Computed properties of As4S3Te3 (Immm)

As4S3Te3 was derived from Sb4S3Te3 (Immm; itself made from Sb2Te3 by substitution) by replacing Sb by As.

How was it computed?
Structure relaxed by LDA in the program VASP.

Computing times, on virtual CPUs of a shared server
Method | k-points | One run
LDA (VASP) | 8×8×8 | 2.9 min on 2 CPUs
One run is the wall time to compute the 10-atom cell from scratch, at fixed geometry with those k-points, plus any analysis of its bands, orbitals and charges, which differs between methods.

The cell's proportions changed by 28% as it relaxed. A machine-learned potential finds that this structure, once disturbed, distorts and gains at least 145 meV per atom. The density of states is a broadened average over interpolated bands, and can be 20% or more from the value at the Fermi level itself. The formation energy's elemental references include the S8 molecule.

Where are the atoms?
The crystal is orthorhombic (Immm). Its primitive cell in POSCAR format:
As4S3Te3
1.0
-4.0851 0 0
0 5.6019 0
2.0426 -2.8009 -9.5149
S As Te
3 4 3
Direct
0.1039 0.1039 0.2078
0.8961 0.8961 0.7922
0.5 0.5 0
0.9059 0.4059 0.8118
0.0941 0.5941 0.1882
0.6894 0.1894 0.3789
0.3106 0.8106 0.6211
0.6974 0.6974 0.3948
0.3026 0.3026 0.6052
0.5 0 0

What does the calculation predict?
Property | LDA
Formation energy (eV/atom) | 0.096
Volume per atom (Å³) | 21.77
Density of states at E_F (states/eV per atom) | 0.50

It has no band gap in LDA, and the states at the Fermi level are mainly As p and Te p. Local-orbital PBE in the program CP2K has no result, as it relaxes the crystal to another structure. The machine-learned potential MACE-MPA-0 has no result, as it relaxes the crystal to another structure.

What is known of its stability?
In LDA it is unstable against its elements.